Crystal record: TiVCo2Sb2 (P-4m2)

This crystal was derived from VCoSb (F-43m) by replacing 50% of the V by W in an ordered pattern, then replacing W by Ti.

Method
Our DFT code relaxed the cell in r2SCAN, with our DFT code's soft PAW datasets, plane waves to 500 eV, Gaussian smearing of 0.1 eV. That geometry also served for optB86b-vdW+SOC (VASP). A copy was also relaxed with PBEsol (our DFT code).

Computing times, on virtual CPUs of a shared AMD EPYC server
Method | k-points | One run
r2SCAN (our DFT code) | 9×9×6 | 2.1 min on 1 CPU
PBEsol (our DFT code) | 9×9×6 | 74 s on 1 CPU
optB86b-vdW+SOC (VASP) | 9×9×6 | not given
rSCAN (VASP) | 9×9×6 | not given
TM (VASP) | 9×9×6 | not given
PBEsol+DMFT (w2dynamics) | 10×10×8 | not given
One run is the wall time to compute the 6-atom cell from scratch, at fixed geometry with those k-points, plus any analysis of its bands, orbitals and charges, which differs between methods. DMFT's k-points and times are for primitive cells, which can have fewer atoms, and one run covers its bands and all the iterations of its loop.

r2SCAN tends to overstate a metal's moments. The density of states is a broadened average over interpolated bands, and can be 20% or more from the value at the Fermi level itself. The spins were started parallel, and another order may lie lower.

Structure
The crystal is tetragonal (P-4m2). Its primitive cell in POSCAR format:
TiVCo2Sb2
1.0
0 -2.9123 2.9123
0 -2.9123 -2.9123
5.8482 0 0
Ti V Co Sb
1 1 2 2
Direct
0 0 0
0.5 0.5 0.5
0 0.5 0.7499
0.5 0 0.2501
0 0 0.5
0.5 0.5 0

Properties
Property | r2SCAN | PBEsol | optB86b-vdW+SOC
Formation energy (eV/atom) | −0.425 | −0.451 | n/a
Spin moment per atom (μB) | 0.17 | 0.17 | 0.17
Volume per atom (Å³) | 16.53 | 16.13 | n/a
Density of states at E_F (states/eV per atom) | 0.42 | 0.77 | 0.76
Highest phonon at Γ (cm⁻¹) | 272 | 272 | n/a

It has no band gap in r2SCAN, and the states at the Fermi level are mainly V d and Co d. The hybrid HSE06 in our DFT code has no result, as its electronic state failed the program's own checks. The hybrid HSE06 in the program VASP has no result, as it failed a test of convergence. Dynamical mean-field theory (PBEsol+DMFT in w2dynamics; U = 7.3 eV and J = 0.88 eV on Co d; U = 3.7 eV and J = 0.57 eV on Ti d; U = 4.9 eV and J = 0.64 eV on V d; a static U of 2 eV on Sb p) describes the paramagnet at 600 K. Such results depend on U and J, and some true Mott insulators stay metals. The paramagnet is a metal whose quasiparticles are damped, so its mass enhancement is rough. It has a mass enhancement of 1.8 and unscreened d moments of up to 1.1 μB.

Stability
At 0 K, r2SCAN finds no imaginary vibration at the zone centre.